Crystal record: GeAs2STe3 (Imm2)

GeAs2STe3 was derived from GeSb2STe3 (Imm2; itself made from GeSb2Te4 by substitution) by replacing Sb by As.

The geometry is from PBE (VASP, 500 eV cutoff) under symmetry constraints. Values from the machine-learned potential SevenNet-0 follow a separate relaxation.

Computing times, on virtual CPUs of a shared server
Method | k-points | Work | Runs | Total CPU time
PBE (VASP) | 6×6×6 | 5 cells of 7 atoms, relaxed | 32 | 75 min
mBJ (VASP) | 6×6×6 | 5 cells of 7 atoms, fixed geometry | 7 | 69 min
SevenNet-0 | n/a | 5 cells of 7 atoms, relaxed, some with phonons | 173 | 0.5 min
This crystal was computed as one of a series. A total includes any relaxation, mostly from another method's geometry, and further runs for band edges, spin states, other properties or references, whose cells and meshes can differ.

A machine-learned potential finds that this structure, once disturbed, distorts and gains at least 64 meV per atom. The formation energy's elemental references include the S8 molecule.

The crystal is orthorhombic (Imm2). Its primitive cell in extended XYZ format, in Å:
7
Lattice="-2.8591 2.8795 5.9228 2.8591 -2.8795 5.9228 2.8591 2.8795 -5.9228" pbc="T T T"
S 0 2.879 5.582
Ge 0 0 0.223
As 0 0 6.173
As 0 2.879 3.244
Te 0 0 2.861
Te 2.859 0 5.754
Te 0 0 8.739

Ge has 4 Te at 2.64 to 3.33 Å.

Method | Formation energy (eV/atom) | Volume per atom (Å³)
PBE | 0.082 | 27.86
SevenNet-0 | 0.035 | 27.33

It has no band gap in PBE.

At 0 K, SevenNet-0 finds it unstable, with imaginary vibration at the zone centre (down to 105i cm⁻¹). In PBE it is unstable against its elements.